CaLaCuTe3 (P21/m)

The starting structure is a calculated one from the Open Quantum Materials Database.

How was it computed?
The geometry is from HSE06 (our DFT code, 420 eV cutoff) under symmetry constraints. Values from r2SCAN (our DFT code) and the machine-learned potential MACE-MPA-0 follow a separate relaxation.

Computing times, on virtual CPUs of a shared AMD EPYC server
Method | k-points | One run
HSE06 (our DFT code) | 3×6×3 | 69 s on 4 CPUs
HSE06 (VASP) | 2×4×2 | not given
r2SCAN (our DFT code) | 3×6×3 | 1.8 min on 1 CPU
r2SCAN+rVV10 (our DFT code) | 3×6×3 | 66 s on 1 CPU
TM (VASP) | 3×6×3 | not given
HSE03 (our DFT code) | 2×4×2 | 81 s on 2 CPUs
MACE-MPA-0 | n/a | under 1 s on 1 CPU
One run is the wall time to compute the 12-atom cell from scratch, at fixed geometry with those k-points, plus any analysis of its bands, orbitals and charges, which differs between methods. Semilocal runs correct the energies, forces and stresses of HSE06 (VASP) and HSE03 (our DFT code) for a coarse k-mesh, and a single run's time leaves them out.

Spin-orbit coupling is left out of the properties listed below, though the crystal holds Te.

Where are the atoms?
data_CaLaCuTe3
_symmetry_space_group_name_H-M 'P21/m'
_symmetry_Int_Tables_number 11
_cell_length_a 8.875
_cell_length_b 4.346
_cell_length_c 10.124
_cell_angle_alpha 90
_cell_angle_beta 100.52
_cell_angle_gamma 90
loop_
_atom_site_label
_atom_site_fract_x
_atom_site_fract_y
_atom_site_fract_z
Ca1 0.1882 0.75 0.2715
Cu1 0.0755 0.75 0.5806
Te1 0.9316 0.25 0.1555
Te2 0.4085 0.25 0.1598
Te3 0.229 0.25 0.5118
La1 0.3224 0.25 0.8281

What does the calculation predict?
Property | Method and value
Band gap (eV) | HSE06 gives 1.14, r2SCAN gives 0.68
Formation energy (eV/atom) | HSE06 gives −1.404, r2SCAN gives −1.390, MACE-MPA-0 gives −1.222
Volume per atom (Å³) | HSE06 gives 31.99, r2SCAN gives 32.06, MACE-MPA-0 gives 31.99
Bulk modulus (GPa) | MACE-MPA-0 gives 31

In HSE06 the gap is direct; the valence edge is mainly Te p and Cu d; the conduction edge is mainly La d. Local-orbital LDA in the program CP2K disagrees on the band gap, giving 0.31 eV. PBEsol in our DFT code disagrees on the band gap, giving 0.33 eV.

What is known of its stability?
At 0 K, PBEsol in our DFT code finds no imaginary vibration at the zone centre.